Relaxed structures: Cd2Hg2SeSTe2

In Cd2Hg2SeSTe2, every Cd atom was replaced by Zn or Pb. Each began in the structure of Cd2Hg2SeSTe2, and the atoms and the lattice relaxed within its symmetry.

Pb2Hg2SeSTe2 (Pmm2), held on the lattice of Cd2Hg2SeSTe2, relaxed in PBEsol (VASP):
{"group": "Pmm2", "cell": {"a": 4.429, "b": 8.864, "c": 6.215}, "sites": [["Hg", "2h", 0.5, 0.2286, 0.4787], ["Pb", "1a", 0, 0, 0.9588], ["Pb", "1b", 0, 0.5, 0.0924], ["S", "1d", 0.5, 0.5, 0.3276], ["Se", "1c", 0.5, 0, 0.2337], ["Te", "2g", 0, 0.2884, 0.7151]]}
